Relaxed structures: TiMoCN

One point defect at a time was put into TiMoCN: N vacancy; Mo-on-Ti antisite. The perfect cell has 32 atoms. Its lattice was held, and the atoms relaxed.

TiMoCN (P63mc), spin-polarized, relaxed in r2SCAN:
{"group": "P6_3mc", "cell": {"a": 2.915, "c": 11.132}, "sites": [["C", "2b", "1/3", "2/3", 0.6225], ["Mo", "2a", 0, 0, 0.0015], ["N", "2b", "1/3", "2/3", 0.8749], ["Ti", "2a", 0, 0, 0.251]]}

TiMoCN (P63mc), spin-polarized, relaxed in r2SCAN+D3(BJ)-ATM:
{"group": "P6_3mc", "cell": {"a": 2.908, "c": 11.114}, "sites": [["C", "2b", "1/3", "2/3", 0.6226], ["Mo", "2a", 0, 0, 0.0015], ["N", "2b", "1/3", "2/3", 0.8748], ["Ti", "2a", 0, 0, 0.2511]]}

A neutral N vacancy in TiMoCN (P63mc), 32-atom cell, spin-polarized, relaxed in r2SCAN:
{"group": "P3m1", "cell": {"a": 5.831, "c": 11.132}, "sites": [["C", "1a", 0, 0, 0.8645], ["C", "1b", "1/3", "2/3", 0.372], ["C", "3d", 0.0023, 0.5012, 0.8801], ["C", "3d", 0.3305, 0.1653, 0.3806], ["Mo", "1c", "2/3", "1/3", 0.4992], ["Mo", "1c", "2/3", "1/3", 0.9979], ["Mo", "3d", 0.1535, 0.307, 0.9974], ["Mo", "3d", 0.1795, 0.3589, 0.4957], ["N", "1b", "1/3", "2/3", 0.1213], ["N", "3d", 0.3365, 0.1682, 0.1271], ["N", "3d", 0.501, 0.0019, 0.6269], ["Ti", "1c", "2/3", "1/3", 0.2502], ["Ti", "1c", "2/3", "1/3", 0.7495], ["Ti", "3d", 0.1664, 0.3328, 0.2468], ["Ti", "3d", 0.1727, 0.3454, 0.7517]]}

A neutral N vacancy in TiMoCN (P63mc), 32-atom cell, spin-polarized, relaxed in PBEsol:
{"group": "P3m1", "cell": {"a": 5.775, "c": 11.095}, "sites": [["C", "1b", "1/3", "2/3", 0.8674], ["C", "1c", "2/3", "1/3", 0.3731], ["C", "3d", 0.1681, 0.3361, 0.3785], ["C", "3d", 0.3361, 0.1681, 0.8777], ["Mo", "1a", 0, 0, 0.5002], ["Mo", "1a", 0, 0, 0.9989], ["Mo", "3d", 0.0159, 0.508, 0.9981], ["Mo", "3d", 0.5101, 0.0203, 0.496], ["N", "1c", "2/3", "1/3", 0.1233], ["N", "3d", 0.166, 0.332, 0.1278], ["N", "3d", 0.3326, 0.1663, 0.6275], ["Ti", "1a", 0, 0, 0.2514], ["Ti", "1a", 0, 0, 0.7504], ["Ti", "3d", 0.0006, 0.5003, 0.2468], ["Ti", "3d", 0.5056, 0.0113, 0.7506]]}

A neutral N vacancy in TiMoCN (P63mc), 32-atom cell, spin-polarized, relaxed in r2SCAN+D3(BJ)-ATM:
{"group": "P3m1", "cell": {"a": 5.816, "c": 11.114}, "sites": [["C", "1a", 0, 0, 0.8646], ["C", "1b", "1/3", "2/3", 0.3722], ["C", "3d", 0.0024, 0.5012, 0.8799], ["C", "3d", 0.3305, 0.1652, 0.3804], ["Mo", "1c", "2/3", "1/3", 0.4994], ["Mo", "1c", "2/3", "1/3", 0.998], ["Mo", "3d", 0.1539, 0.3078, 0.9975], ["Mo", "3d", 0.1791, 0.3581, 0.4958], ["N", "1b", "1/3", "2/3", 0.1214], ["N", "3d", 0.3365, 0.1682, 0.1272], ["N", "3d", 0.501, 0.002, 0.627], ["Ti", "1c", "2/3", "1/3", 0.2503], ["Ti", "1c", "2/3", "1/3", 0.7497], ["Ti", "3d", 0.1664, 0.3328, 0.2468], ["Ti", "3d", 0.1725, 0.3451, 0.7516]]}

A neutral Mo-on-Ti antisite in TiMoCN (P63mc), 32-atom cell, spin-polarized, relaxed in r2SCAN:
{"group": "P3m1", "cell": {"a": 5.831, "c": 11.132}, "sites": [["C", "1a", 0, 0, 0.3797], ["C", "1c", "2/3", "1/3", 0.873], ["C", "3d", 0.0044, 0.5022, 0.3748], ["C", "3d", 0.1662, 0.3324, 0.879], ["Mo", "1b", "1/3", "2/3", 0.2516], ["Mo", "1b", "1/3", "2/3", 0.5013], ["Mo", "1b", "1/3", "2/3", 0.9962], ["Mo", "3d", 0.3438, 0.1719, 0.498], ["Mo", "3d", 0.35, 0.175, 0.9986], ["N", "1a", 0, 0, 0.1237], ["N", "1c", "2/3", "1/3", 0.6267], ["N", "3d", 0.001, 0.5005, 0.1274], ["N", "3d", 0.1662, 0.3324, 0.6244], ["Ti", "1b", "1/3", "2/3", 0.7496], ["Ti", "3d", 0.3273, 0.1636, 0.2483], ["Ti", "3d", 0.3308, 0.1654, 0.7489]]}

A neutral Mo-on-Ti antisite in TiMoCN (P63mc), 32-atom cell, spin-polarized, relaxed in PBEsol:
{"group": "P3m1", "cell": {"a": 5.775, "c": 11.095}, "sites": [["C", "1a", 0, 0, 0.3788], ["C", "1c", "2/3", "1/3", 0.8749], ["C", "3d", 0.0018, 0.5009, 0.3743], ["C", "3d", 0.1668, 0.3335, 0.8763], ["Mo", "1b", "1/3", "2/3", 0.2512], ["Mo", "1b", "1/3", "2/3", 0.5006], ["Mo", "1b", "1/3", "2/3", 0.9976], ["Mo", "3d", 0.3354, 0.1677, 0.499], ["Mo", "3d", 0.3376, 0.1688, 0.9983], ["N", "1a", 0, 0, 0.124], ["N", "1c", "2/3", "1/3", 0.6268], ["N", "3d", 0.1665, 0.3329, 0.6263], ["N", "3d", 0.5008, 0.0016, 0.1281], ["Ti", "1b", "1/3", "2/3", 0.7493], ["Ti", "3d", 0.3278, 0.1639, 0.248], ["Ti", "3d", 0.333, 0.1665, 0.7487]]}

A neutral Mo-on-Ti antisite in TiMoCN (P63mc), 32-atom cell, spin-polarized, relaxed in r2SCAN+D3(BJ)-ATM:
{"group": "P3m1", "cell": {"a": 5.816, "c": 11.114}, "sites": [["C", "1a", 0, 0, 0.3796], ["C", "1c", "2/3", "1/3", 0.8731], ["C", "3d", 0.0041, 0.5021, 0.3747], ["C", "3d", 0.1662, 0.3324, 0.8788], ["Mo", "1b", "1/3", "2/3", 0.2516], ["Mo", "1b", "1/3", "2/3", 0.5012], ["Mo", "1b", "1/3", "2/3", 0.9964], ["Mo", "3d", 0.3428, 0.1714, 0.4981], ["Mo", "3d", 0.3488, 0.1744, 0.9986], ["N", "1a", 0, 0, 0.1237], ["N", "1c", "2/3", "1/3", 0.6267], ["N", "3d", 0.0008, 0.5004, 0.1275], ["N", "3d", 0.1662, 0.3324, 0.6246], ["Ti", "1b", "1/3", "2/3", 0.7496], ["Ti", "3d", 0.3276, 0.1638, 0.2483], ["Ti", "3d", 0.331, 0.1655, 0.7488]]}
